Relaxed structures: TiSe2

The amount of Sb in a sheet of strained TiSe2 was varied, by putting it in place of one Ti atom in cells of 36, 21 and 12 atoms. In each cell the atoms relaxed at a fixed lattice.

A sheet of TiSe2, under +3% of biaxial strain in its plane, relaxed in PBEsol (Quantum ESPRESSO):
3
Lattice="3.5641 0 0 -1.782 3.0866 0 0 0 16.1081" pbc="T T F"
Se 1.782 1.029 6.547
Ti 0 0 8.054
Se 0 2.058 9.561

Sb substituting for Ti in a sheet of TiSe2, under +3% of biaxial strain in its plane, 8.33% Sb, relaxed in PBEsol (Quantum ESPRESSO):
36
Lattice="0 12.3463 0 -10.6922 -6.1732 0 0 0 16.1081" pbc="T T F"
Se -8.738 -5.045 6.515
Se -3.574 -2.064 6.541
Se -7.092 -2.033 6.532
Se -8.907 0.986 6.532
Se -5.385 1.047 6.532
Se -1.954 1.128 6.515
Se -7.118 4.11 6.541
Se -3.6 4.14 6.532
Se 0 4.127 6.541
Se -5.307 7.221 6.532
Se -1.785 7.159 6.532
Se 0 10.089 6.515
Ti -5.346 -3.087 8.054
Ti -8.878 -3.03 8.054
Ti -7.128 0 8.054
Ti -3.629 0 8.054
Sb 0 0 8.054
Ti -8.878 3.03 8.054
Ti -5.346 3.087 8.054
Ti -1.815 3.143 8.054
Ti -7.063 6.173 8.054
Ti -3.564 6.173 8.054
Ti 0 6.173 8.054
Ti -1.815 9.203 8.054
Se -7.118 -4.11 9.568
Se -1.954 -1.128 9.593
Se -8.907 -0.986 9.576
Se -5.385 -1.047 9.576
Se -7.092 2.033 9.576
Se -3.574 2.064 9.568
Se 0 2.257 9.593
Se -8.738 5.045 9.593
Se -5.307 5.126 9.576
Se -1.785 5.187 9.576
Se -3.6 8.206 9.576
Se 0 8.219 9.568

Sb substituting for Ti in a sheet of TiSe2, under +3% of biaxial strain in its plane, 14.3% Sb, relaxed in PBEsol (Quantum ESPRESSO):
21
Lattice="7.1281 6.1732 0 -8.9102 3.0866 0 0 0 16.1081" pbc="T T F"
Se -1.951 1.133 6.496
Se -3.564 4.115 6.526
Se 0.005 4.075 6.526
Se 3.596 4.139 6.526
Se -6.954 4.209 6.496
Se -1.788 7.004 6.496
Se 1.745 7.218 6.526
Ti 1.767 3.143 8.031
Ti 3.522 6.132 8.031
Ti 0.056 6.157 8.031
Sb 0 0 8.054
Ti -5.304 3.127 8.077
Ti -1.838 3.102 8.077
Ti -3.55 6.117 8.077
Se -3.527 2.042 9.582
Se 0.006 2.256 9.612
Se -5.378 5.12 9.582
Se 1.782 5.144 9.583
Se 5.172 5.05 9.612
Se -1.787 5.184 9.582
Se 0.169 8.127 9.612

Sb substituting for Ti in a sheet of TiSe2, under +3% of biaxial strain in its plane, 25% Sb, relaxed in PBEsol (Quantum ESPRESSO):
12
Lattice="7.1281 0 0 -3.5641 6.1732 0 0 0 16.1081" pbc="T T F"
Se 1.886 1.089 6.49
Se 5.242 1.089 6.49
Se 3.564 3.995 6.49
Se 0 4.115 6.542
Sb 0 0 8.054
Ti 3.564 0 8.054
Ti -1.782 3.087 8.054
Ti 1.782 3.087 8.054
Se 3.564 2.058 9.566
Se 0 2.178 9.618
Se -1.678 5.084 9.618
Se 1.678 5.084 9.618
